Magnetic moments of TiMnGe (Ima2)

The starting structure is Materials Project mp-1106030.

VASP relaxed the atoms and the lattice in PBE, with PBE PAW potentials (Ti_pv, Mn_pv, Ge_d), a 520 eV cutoff, Gaussian smearing of 0.1 eV and 5×5×5 k-points along the computed cell's own vectors. The spins are collinear and spin–orbit coupling is left out, so no moment has an orbital part. An atom's moment is the part within a sphere round it, so the atoms' moments needn't add up to the cell's. In a test, such moments on V to Ni lay typically 0.2 to 0.4 μB from measured ordered moments. In a test, a search of spin orders like the one below ended with antiparallel spins for three in four known antiferromagnets, and with parallel ones for seven in eight ferromagnets.

Computing times, on virtual CPUs of a shared server
Method | k-points | Work | Runs | Total CPU time
PBE (VASP) | 5×5×5 | 1 cell of 18 atoms, relaxed | 7 | 9.9 h
A total includes any relaxation, mostly from another method's geometry, and further runs for band edges, spin states, other properties or references, whose cells and meshes can differ.

The PBE formation energy is against the pure elements, each relaxed by the same method, and has no fitted corrections. In a test on known compounds, such values lay typically 0.05 eV per atom from measured enthalpies, and over 0.18 in one case of ten. It doesn't show whether the crystal is stable against other compounds.

The crystal is orthorhombic, Ima2 (No. 46), with a = 7.275 Å, b = 11.053 Å, c = 6.405 Å. These and the sites are of the conventional cell, and the computed one has 18 atoms.

Element | Site | Position | Spin moment in PBE (μB)
Ti | 4b | 1/4, 0.6967, 0.3040 | −0.35
Ti | 4b | 1/4, 0.2700, 0.2601 | −0.39
Ti | 4b | 1/4, 0.0012, 0.4152 | −0.41
Mn | 8c | 0.5418, 0.1207, 0.1159 | 1.48
Mn | 4a | 0, 0, 0.7606 | 2.20
Ge | 8c | 0.5061, 0.1666, 0.4953 | −0.02
Ge | 4b | 1/4, 0.0390, 0.0077 | −0.06

Property | Method and value
Net spin moment of the 18-atom cell | PBE gives 7.59 μB
Formation energy | PBE gives −0.488 eV/atom
Volume | PBE gives 14.31 Å³ per atom

In PBE the state given has antiparallel spins that don't cancel, and no gap or one of under 0.1 eV. Its spins started with sizes of 4 μB on Mn. The crystal was first relaxed from a start with parallel spins, and two other patterns of signs were then tried at that geometry. The first state is the one given. The nearest other had antiparallel spins that cancel, and lay 67 meV per atom of Mn above it. An order that wasn't tried may lie lower. The relaxation kept the symmetry of the atoms and their starting spins. Any distortions of under 0.02 Å were then averaged out.